Relaxed structures: PtNiGeSi

A uniaxial stress strained PtNiGeSi along [001]. Positive strain is tensile. Indices refer to the conventional cell of the ordered crystal (Pmc21). The atoms and the rest of the lattice relaxed, so that the only stress is the imposed one.

PtNiGeSi (Pmc21), +1% uniaxial strain along [001], relaxed in PBEsol (VASP):
{"group": "Pmc2_1", "cell": {"a": 3.494, "b": 5.891, "c": 5.47}, "sites": [["Ge", "2b", 0.5, 0.1851, 0.823], ["Ni", "2b", 0.5, 0.4496, 0.4955], ["Pt", "2a", 0, 0.0766, 0.4934], ["Si", "2a", 0, 0.3595, 0.188]]}

PtNiGeSi (Pmc21), +2% uniaxial strain along [001], relaxed in PBEsol (VASP):
{"group": "Pmc2_1", "cell": {"a": 3.477, "b": 5.878, "c": 5.525}, "sites": [["Ge", "2b", 0.5, 0.1856, 0.8224], ["Ni", "2b", 0.5, 0.4497, 0.4962], ["Pt", "2a", 0, 0.0769, 0.4937], ["Si", "2a", 0, 0.3578, 0.1878]]}

PtNiGeSi (Pmc21), +3% uniaxial strain along [001], relaxed in PBEsol (VASP):
{"group": "Pmc2_1", "cell": {"a": 3.459, "b": 5.865, "c": 5.579}, "sites": [["Ge", "2b", 0.5, 0.1861, 0.8215], ["Ni", "2b", 0.5, 0.4499, 0.4969], ["Pt", "2a", 0, 0.0771, 0.494], ["Si", "2a", 0, 0.3561, 0.1876]]}

PtNiGeSi (Pmc21), +3% uniaxial strain along [001], other dimensions held, relaxed in PBEsol (VASP):
{"group": "Pmc2_1", "cell": {"a": 3.51, "b": 5.904, "c": 5.579}, "sites": [["Ge", "2b", 0.5, 0.1842, 0.8206], ["Ni", "2b", 0.5, 0.4515, 0.4982], ["Pt", "2a", 0, 0.077, 0.4924], ["Si", "2a", 0, 0.3576, 0.1888]]}
